Crystal record: Sn7Si9 (R3m)

The starting structure is that of Si (Fd-3m), with 7/16 of the Si replaced by Sn in one ordered arrangement.

Method
The geometry is from PBEsol (VASP, 450 eV cutoff) under symmetry constraints. Values from the machine-learned potential SevenNet-l3i5 follow a separate relaxation.

Computing times, on virtual CPUs of a shared server
Method | k-points | One run
PBEsol (VASP) | 7×7×7 | 2.8 min on 12 CPUs
SevenNet-l3i5 | n/a | under 1 s on 1 CPU
One run is the wall time to compute the 16-atom cell from scratch, at fixed geometry with those k-points, plus any analysis of its bands, orbitals and charges, which differs between methods.

Structure
The crystal is trigonal (R3m). Its primitive cell in fractional coordinates:
a, b, c = 4.18, 4.18, 27.553 Å; α, β, γ = 94.35°, 90°, 120°
Si 0.3154 0.6308 0.9462
Si 0.9398 0.8795 0.8193
Si 0.2172 0.4343 0.6515
Si 0.8475 0.6951 0.5426
Si 0.1886 0.3772 0.5658
Si 0.0894 0.1788 0.2682
Si 0.061 0.122 0.1829
Si 0.3439 0.6878 0.0318
Si 0.6851 0.3702 0.0554
Sn 0.9712 0.9425 0.9137
Sn 0.5956 0.1912 0.7868
Sn 0.5613 0.1227 0.684
Sn 0.4676 0.9351 0.4027
Sn 0.8161 0.6323 0.4484
Sn 0.4335 0.8671 0.3006
Sn 0.7167 0.4335 0.1502

Properties
Method | Formation energy (eV/atom) | Volume per atom (Å³) | Bulk modulus (GPa)
PBEsol | 0.151 | 25.96 | n/a
SevenNet-l3i5 | 0.173 | 26.77 | 54

It has no band gap in PBEsol. mBJ in the program VASP has no result, as it failed a test of convergence.

Stability
At 0 K, SevenNet-l3i5 finds no imaginary vibration in a supercell of 64 atoms. In PBEsol it is unstable against its elements.